Relaxed structures: GaAlP2

Films of GaAlP2 with (11-20) faces were cut to different thicknesses. Each has the bulk's composition, and bare surfaces. The in-plane lattice was held at the bulk's, and all atoms relaxed.

The (11-20) surface of GaAlP2 (P3m1), 3.8 Å film, relaxed in PBEsol (VASP):
8
Lattice="6.3329 0 0 0 6.6623 0 0 0 14.9236" pbc="T T F"
P 0.907 3.375 6.343
P 4.079 5.491 6.299
Ga 6.211 5.275 7.135
Al 3.052 3.624 7.179
Al 3.052 0.293 7.745
Ga 6.211 1.944 7.788
P 0.907 0.044 8.581
P 4.079 2.16 8.624

The (11-20) surface of GaAlP2 (P3m1), 5.8 Å film, relaxed in PBEsol (VASP):
12
Lattice="6.3329 0 0 0 6.6623 0 0 0 16.8471" pbc="T T F"
P 0.819 3.199 6.317
P 3.998 5.687 6.315
Al 3.019 3.671 6.864
Ga 6.178 5.212 6.859
P 0.885 0.003 8.424
P 4.053 2.215 8.424
Ga 0.138 2.296 8.424
Al 3.31 6.583 8.424
Al 3.019 3.671 9.983
Ga 6.178 5.212 9.988
P 0.819 3.199 10.53
P 3.998 5.687 10.532

The (11-20) surface of GaAlP2 (P3m1), 7.7 Å film, relaxed in PBEsol (VASP):
16
Lattice="6.3329 0 0 0 6.6623 0 0 0 18.7707" pbc="T T F"
P 0.809 3.232 6.335
P 3.987 5.647 6.297
Al 2.98 3.692 6.984
Ga 6.141 5.205 6.953
Ga 0.086 2.25 8.347
Al 3.264 6.627 8.311
P 0.866 0.005 8.43
P 4.032 2.213 8.457
P 0.866 3.336 10.34
P 4.032 5.544 10.314
Ga 0.086 5.581 10.424
Al 3.264 3.296 10.459
Al 2.98 0.361 11.787
Ga 6.141 1.874 11.817
P 0.809 6.563 12.436
P 3.987 2.316 12.473
